Relaxed structures: NiMoO4

In NiMoO4, one Ni atom in 4 (site 2 of 2) was replaced by Cr, Fe or Pt. All runs used one cell of 24 atoms, in which the atoms and the lattice relaxed.

Cr substituting for Ni (site 2 of 2) in NiMoO4 (C2/m), 1 in 4, spin-polarized, relaxed in r2SCAN:
24
Lattice="4.7512 -4.3492 -0.0239 4.7512 4.3492 -0.0239 -3.1196 0 7.0363" pbc="T T T"
O 6.031 -1.366 0.508
O 1.25 0 0.487
O 6.031 1.366 0.508
Mo 6.994 0 0.926
O 3.989 -3.044 1.828
O 3.989 3.044 1.828
Cr 0.669 0 2.405
O 1.918 -1.378 2.917
O 6.781 0 2.85
O 1.918 1.378 2.917
Mo 3.194 -2.455 3.509
Mo 3.194 2.455 3.509
O 4.434 -1.396 4.059
O -0.358 0 4.104
O 4.434 1.396 4.059
Ni 5.698 0 4.587
O 2.459 -3.038 5.178
O 2.459 3.038 5.178
Mo -0.647 0 6.066
O 0.335 -1.362 6.459
O 0.335 1.362 6.459
O 5.147 0 6.56
Ni 1.609 -2.717 6.999
Ni 1.609 2.717 6.999

Cr substituting for Ni (site 2 of 2) in NiMoO4 (C2/m), 1 in 4, spin-polarized, relaxed in PBEsol:
24
Lattice="4.715 -4.3019 -0.0438 4.715 4.3019 -0.0438 -3.1252 0 7.0577" pbc="T T T"
O 5.986 -1.372 0.476
O 1.254 0 0.508
O 5.986 1.372 0.476
Mo 6.958 0 0.889
O 3.942 -3.011 1.825
O 3.942 3.011 1.825
Cr 0.641 0 2.399
O 6.718 0 2.828
O 1.867 -1.353 2.913
O 1.867 1.353 2.913
Mo 3.132 -2.441 3.497
Mo 3.132 2.441 3.497
O 4.38 -1.376 4.051
O -0.356 0 4.096
O 4.38 1.376 4.051
Ni 5.612 0 4.568
O 2.425 -3.015 5.167
O 2.425 3.015 5.167
Mo -0.677 0 6.079
O 0.321 -1.363 6.462
O 5.112 0 6.546
O 0.321 1.363 6.462
Ni 1.582 -2.679 7.002
Ni 1.582 2.679 7.002

Cr substituting for Ni (site 2 of 2) in NiMoO4 (C2/m), 1 in 4, spin-polarized, relaxed in r2SCAN+rVV10:
24
Lattice="4.737 -4.3352 -0.0281 4.737 4.3352 -0.0281 -3.1166 0 7.0168" pbc="T T T"
O 6.011 -1.368 0.504
O 1.245 0 0.488
O 6.011 1.368 0.504
Mo 6.974 0 0.917
O 3.969 -3.034 1.809
O 3.969 3.034 1.809
Cr 0.664 0 2.395
O 6.759 0 2.842
O 1.906 -1.373 2.907
O 1.906 1.373 2.907
Mo 3.183 -2.449 3.496
Mo 3.183 2.449 3.496
O 4.425 -1.39 4.04
O 4.425 1.39 4.04
O -0.36 0 4.088
Ni 5.678 0 4.568
O 2.446 -3.028 5.166
O 2.446 3.028 5.166
Mo -0.651 0 6.045
O 0.332 -1.363 6.439
O 0.332 1.363 6.439
O 5.121 0 6.526
Ni 1.599 -2.712 6.976
Ni 1.599 2.712 6.976

Fe substituting for Ni (site 2 of 2) in NiMoO4 (C2/m), 1 in 4, spin-polarized, relaxed in r2SCAN:
24
Lattice="4.7937 -4.3799 -0.0072 4.7937 4.3799 -0.0072 -3.1229 0 6.9992" pbc="T T T"
O 1.237 0 0.423
O 6.077 -1.368 0.527
O 6.077 1.368 0.527
Mo 7.042 0 0.951
O 3.967 -3.056 1.825
O 3.967 3.056 1.825
Fe 0.777 0 2.422
O 1.984 -1.438 2.934
O 6.836 0 2.864
O 1.984 1.438 2.934
Mo 3.258 -2.484 3.5
Mo 3.258 2.484 3.5
O 4.489 -1.407 4.05
O 4.489 1.407 4.05
O -0.379 0 4.116
Ni 5.764 0 4.588
O 2.492 -3.06 5.157
O 2.492 3.06 5.157
Mo -0.607 0 6.038
O 0.364 -1.371 6.453
O 0.364 1.371 6.453
O 5.209 0 6.557
Ni 1.654 -2.748 6.985
Ni 1.654 2.748 6.985

Fe substituting for Ni (site 2 of 2) in NiMoO4 (C2/m), 1 in 4, spin-polarized, relaxed in PBEsol:
24
Lattice="4.746 -4.3324 -0.0316 4.746 4.3324 -0.0316 -3.1274 0 7.0153" pbc="T T T"
O 1.222 0 0.447
O 6.01 -1.369 0.492
O 6.01 1.369 0.492
Mo 6.988 0 0.911
O 3.919 -3.025 1.796
O 3.919 3.025 1.796
Fe 0.76 0 2.413
O 6.76 0 2.844
O 1.918 -1.421 2.919
O 1.918 1.421 2.919
Mo 3.204 -2.476 3.483
Mo 3.204 2.476 3.483
O 4.433 -1.385 4.03
O 4.433 1.385 4.03
O -0.385 0 4.103
Ni 5.677 0 4.557
O 2.447 -3.036 5.159
O 2.447 3.036 5.159
Mo -0.646 0 6.043
O 0.333 -1.374 6.45
O 0.333 1.374 6.45
O 5.14 0 6.512
Ni 1.604 -2.714 6.978
Ni 1.604 2.714 6.978

Fe substituting for Ni (site 2 of 2) in NiMoO4 (C2/m), 1 in 4, spin-polarized, relaxed in r2SCAN+rVV10:
24
Lattice="4.7766 -4.3622 -0.013 4.7766 4.3622 -0.013 -3.1203 0 6.986" pbc="T T T"
O 1.235 0 0.427
O 6.054 -1.369 0.521
O 6.054 1.369 0.521
Mo 7.02 0 0.938
O 3.946 -3.043 1.808
O 3.946 3.043 1.808
Fe 0.768 0 2.413
O 1.963 -1.435 2.925
O 6.809 0 2.854
O 1.963 1.435 2.925
Mo 3.242 -2.476 3.488
Mo 3.242 2.476 3.488
O 4.475 -1.4 4.033
O 4.475 1.4 4.033
O -0.383 0 4.103
Ni 5.741 0 4.571
O 2.481 -3.046 5.148
O 2.481 3.046 5.148
Mo -0.614 0 6.026
O 0.357 -1.372 6.435
O 0.357 1.372 6.435
O 5.18 0 6.527
Ni 1.64 -2.739 6.966
Ni 1.64 2.739 6.966

Pt substituting for Ni (site 2 of 2) in NiMoO4 (C2/m), 1 in 4, spin-polarized, relaxed in r2SCAN:
24
Lattice="5.0698 -4.2856 -0.2231 5.0698 4.2856 -0.2231 -3.6337 0 7.3326" pbc="T T T"
O 6.77 -1.378 0.023
O 1.665 0 -0.027
O 6.77 1.378 0.023
Mo 7.66 0 0.586
O 4.043 -2.996 1.95
O 4.043 2.996 1.95
Pt 0.471 0 2.439
O 7.072 0 2.452
O 1.881 -1.357 2.681
O 1.881 1.357 2.681
Mo 2.963 -2.45 3.521
Mo 2.963 2.45 3.521
O 4.157 -1.404 4.241
O 4.157 1.404 4.241
Ni 5.516 0 4.568
O -0.935 0 4.658
O 1.888 -2.888 4.947
O 1.888 2.888 4.947
Mo -0.425 0 6.393
O 5.488 0 6.638
O 0.454 -1.427 6.814
O 0.454 1.427 6.814
Ni 1.807 -2.776 6.955
Ni 1.807 2.776 6.955

Pt substituting for Ni (site 2 of 2) in NiMoO4 (C2/m), 1 in 4, spin-polarized, relaxed in PBEsol:
24
Lattice="4.7969 -4.2712 -0.1097 4.7969 4.2712 -0.1097 -3.2743 0 7.3286" pbc="T T T"
O 1.227 0 0.251
O 6.112 -1.377 0.42
O 6.112 1.377 0.42
Mo 7.086 0 0.829
O 3.988 -2.978 1.858
O 3.988 2.978 1.858
Pt 0.648 0 2.46
O 6.824 0 2.781
O 1.949 -1.365 2.947
O 1.949 1.365 2.947
Mo 3.137 -2.461 3.617
Mo 3.137 2.461 3.617
O 4.403 -1.399 4.156
O 4.403 1.399 4.156
O -0.574 0 4.388
Ni 5.634 0 4.654
O 2.314 -2.938 5.249
O 2.314 2.938 5.249
Mo -0.715 0 6.294
O 0.235 -1.392 6.71
O 5.078 0 6.731
O 0.235 1.392 6.71
Ni 1.537 -2.687 7.17
Ni 1.537 2.687 7.17

Pt substituting for Ni (site 2 of 2) in NiMoO4 (C2/m), 1 in 4, spin-polarized, relaxed in r2SCAN+rVV10:
24
Lattice="5.0559 -4.2746 -0.2147 5.0559 4.2746 -0.2147 -3.6141 0 7.2737" pbc="T T T"
O 6.74 -1.379 0.029
O 1.652 0 -0.013
O 6.74 1.379 0.029
Mo 7.631 0 0.585
O 4.036 -2.987 1.923
O 4.036 2.987 1.923
Pt 0.477 0 2.416
O 7.049 0 2.456
O 1.886 -1.35 2.658
O 1.886 1.35 2.658
Mo 2.969 -2.44 3.5
Mo 2.969 2.44 3.5
O 4.171 -1.4 4.213
O 4.171 1.4 4.213
Ni 5.527 0 4.524
O -0.93 0 4.61
O 1.897 -2.873 4.925
O 1.897 2.873 4.925
Mo -0.421 0 6.349
O 5.474 0 6.585
O 0.451 -1.428 6.775
O 0.451 1.428 6.775
Ni 1.8 -2.77 6.924
Ni 1.8 2.77 6.924
